Relaxed structures: Sn4SSe7

In Sn4SSe7, one Se atom in 14 (site 4 of 7) was replaced by P or I. All runs used one cell of 24 atoms, in which the atoms and the lattice relaxed.

P substituting for Se (site 4 of 7) in Sn4SSe7 (Pm), 1 in 14, relaxed in r2SCAN+D3(BJ) (VASP):
24
Lattice="-6.6236 -3.8316 0.0617 6.6236 -3.8316 -0.0617 -0.1019 3.8316 11.893" pbc="T T T"
Sn 3.32 -3.832 0.038
Sn 0.039 -5.75 0.076
Sn 0.039 -1.913 0.076
Sn -3.31 -3.832 0.161
S 1.136 -3.832 1.471
S -5.509 -3.832 1.557
Se -2.161 -5.789 1.695
Se -2.161 -1.875 1.695
Se -1.206 -3.832 4.324
Se 2.134 -1.886 4.289
Se -4.49 -1.945 4.35
P -1.184 0 4.456
Sn 3.267 -3.832 5.79
Sn -0.088 -1.9 5.839
Sn 6.536 -1.932 5.777
Sn 3.235 0 5.888
Se 1.05 -3.832 7.373
Se 4.345 -1.905 7.427
Se -2.279 -1.927 7.488
Se 1.041 0 7.466
Se 5.431 0 10.348
Se 2.129 -1.93 10.389
Se -1.216 0 10.444
Se 2.129 1.93 10.389

P substituting for Se (site 4 of 7) in Sn4SSe7 (Pm), 1 in 14, relaxed in PBE+D3(BJ) (GPAW):
24
Lattice="-6.6629 -3.8519 0.06 6.6629 -3.8519 -0.06 -0.1045 3.8519 11.3503" pbc="T T T"
Sn 0.04 -5.783 0.103
Sn 3.34 -3.852 0.056
Sn 0.04 -1.92 0.103
Sn -3.33 -3.852 0.232
S 1.142 -3.852 1.504
S -5.574 -3.852 1.614
Se -2.162 -5.85 1.762
Se -2.162 -1.854 1.762
Se -1.205 -3.852 4.012
Se -4.515 -1.959 4.04
Se 2.148 -1.893 3.98
P -1.201 0 4.082
Sn 3.296 -3.852 5.477
Sn 6.566 -1.961 5.472
Sn -0.097 -1.891 5.532
Sn -3.406 -3.852 5.651
Se 1.048 -3.852 7.061
Se 4.37 -1.924 7.133
Se -2.293 -1.928 7.193
Se 1.04 0 7.174
Se 5.468 0 9.814
Se 2.149 -1.958 9.877
Se -1.233 0 9.934
Se 2.149 1.958 9.877

P substituting for Se (site 4 of 7) in Sn4SSe7 (Pm), 1 in 14, relaxed in LDA (CP2K):
24
Lattice="-6.6347 -3.8303 0.0371 6.6347 -3.8303 -0.0371 -0.0656 3.8303 11.0783" pbc="T T T"
Sn 0.037 -5.753 0.123
Sn 3.326 -3.83 0.085
Sn 0.037 -1.908 0.123
Sn -3.319 -3.83 0.228
S 1.134 -3.83 1.515
S -5.56 -3.83 1.61
Se -2.155 -5.817 1.748
Se -2.155 -1.843 1.748
Se -1.168 -3.83 3.876
Se -4.474 -1.943 3.892
Se 2.161 -1.887 3.855
P -1.173 0 3.94
Sn 3.304 -3.83 5.334
Sn 6.559 -1.953 5.344
Sn -0.076 -1.877 5.381
Sn -3.369 -3.83 5.474
Se 1.06 -3.83 6.885
Se -2.268 -1.919 7.001
Se 4.366 -1.911 6.964
Se 1.059 0 6.993
Se 5.486 0 9.604
Se 2.176 -1.946 9.659
Se -1.183 0 9.703
Se 2.176 1.946 9.659

I substituting for Se (site 4 of 7) in Sn4SSe7 (Pm), 1 in 14, relaxed in r2SCAN+D3(BJ) (VASP):
24
Lattice="-6.6322 -3.8289 -0.0391 6.6322 -3.8289 0.0391 0.0682 3.8289 12.6223" pbc="T T T"
Sn 3.266 -3.829 0.027
S -5.551 -3.829 1.363
S 1.063 -3.829 1.428
Se -2.256 -5.719 1.552
Se -2.256 -1.939 1.552
I -1.014 0 4.431
Se -4.367 -1.89 4.747
Se -1.001 -3.829 4.771
Se 2.266 -1.939 4.786
Sn -3.252 -3.829 6.289
Sn 0.111 -1.994 6.437
Sn -6.521 -1.835 6.398
Sn -3.341 0 6.406
Se -2.151 -1.905 7.902
Se 4.481 -1.924 7.941
Se 1.153 0 7.926
Se 1.165 -3.829 8.074
Se 2.25 -1.899 11.04
Se -1.047 0 11.028
Se 2.25 1.899 11.04
Se 5.567 0 11.087
Sn 0.05 -1.91 12.616
Sn -3.294 0 12.556
Sn 0.05 1.91 12.616

I substituting for Se (site 4 of 7) in Sn4SSe7 (Pm), 1 in 14, relaxed in PBE+D3(BJ) (GPAW):
24
Lattice="-6.6357 -3.8356 -0.035 6.6357 -3.8356 0.035 0.0629 3.8356 12.2007" pbc="T T T"
Sn 3.27 -3.836 0.039
S -5.534 -3.836 1.371
S 1.066 -3.836 1.447
Se -2.266 -5.71 1.566
Se -2.266 -1.961 1.566
I -1.012 0 4.234
Se -1 -3.836 4.545
Se -4.383 -1.891 4.517
Se 2.253 -1.944 4.552
Sn -3.259 -3.836 6.069
Sn 0.108 -2 6.243
Sn -6.527 -1.835 6.208
Sn -3.348 0 6.198
Se -2.162 -1.914 7.714
Se 4.473 -1.922 7.749
Se 1.161 0 7.739
Se 1.167 -3.836 7.897
Se 2.252 -1.888 10.591
Se -1.049 0 10.573
Se 5.555 0 10.643
Se 2.252 1.888 10.591
Sn -3.3 0 12.106
Sn 0.047 -1.912 12.19
Sn 0.047 1.912 12.19

I substituting for Se (site 4 of 7) in Sn4SSe7 (Pm), 1 in 14, relaxed in LDA (CP2K):
24
Lattice="-6.5807 -3.8039 -0.0404 6.5807 -3.8039 0.0404 0.0736 3.8039 12.0463" pbc="T T T"
Sn 3.243 -3.804 0.033
S -5.492 -3.804 1.347
S 1.055 -3.804 1.426
Se -2.249 -5.664 1.535
Se -2.249 -1.944 1.535
I -0.996 0 4.168
Se -0.986 -3.804 4.501
Se -4.339 -1.877 4.471
Se 2.242 -1.927 4.511
Sn -3.225 -3.804 6
Sn -6.466 -1.819 6.129
Sn -3.313 0 6.119
Sn 0.115 -1.985 6.17
Se -2.137 -1.894 7.616
Se 1.153 0 7.644
Se 4.444 -1.91 7.656
Se 1.165 -3.804 7.794
Se -1.029 0 10.437
Se 2.243 -1.874 10.457
Se 5.523 0 10.511
Se 2.243 1.874 10.457
Sn -3.261 0 11.945
Sn 0.056 -1.896 12.029
Sn 0.056 1.896 12.029
